Tetragonal Co2FeMg from first principles

This crystal was built from Co2FeAl (P4/mmm; itself made from CoFe by substitution) by replacing Al by Mg.

Structure relaxed by PBE in the program GPAW. Relaxed separately: the machine-learned potential MACE-MPA-0 and PBEsol (VASP).

Computing times, on virtual CPUs of a shared server
Method | k-points | One run
PBE (GPAW) | 13×13×7 | 3.2 min on 4 CPUs
PBEsol (VASP) | 13×13×7 | not given
MACE-MPA-0 | n/a | under 1 s on 1 CPU
One run is the wall time to compute the 4-atom cell from scratch, at fixed geometry with those k-points, plus any analysis of its bands, orbitals and charges, which differs between methods.

The density of states is a broadened average over interpolated bands, and can be 20% or more from the value at the Fermi level itself. The Fermi velocity is from interpolated bands, which at times puts it 10 to 20% too low. Bulk Co2FeMg was computed with parallel spins. At its relaxed geometry under PBE, the lower of two antiparallel starts ends about 25 meV per magnetic atom higher, and no other order was tried.

Tetragonal, P4/mmm (No. 123), with a = 2.893 Å, c = 6.071 Å
Mg 1b (0, 0, 1/2)
Fe 1a (0, 0, 0)
Co 2h (1/2, 1/2, 0.217)

Property | PBE | MACE-MPA-0 | PBEsol
Formation energy (eV/atom) | 0.038 | 0.038 | 0.065
Spin moment per atom (μB) | 1.23 | n/a | 1.17
Volume per atom (Å³) | 12.70 | 12.73 | 12.09
Bulk modulus (GPa) | n/a | 128 | n/a
Density of states at E_F (states/eV per atom) | 0.88 | n/a | 0.79
Mean Fermi velocity (10⁵ m/s) | 2.3 | n/a | 2.3

It has no band gap in PBE, and the states at the Fermi level are mainly Co d. The force field EAM disagrees on the volume per atom, giving 13.95 Å³.

At 0 K, MACE-MPA-0 finds no imaginary vibration in a supercell of 16 atoms. In PBE it is unstable against its elements.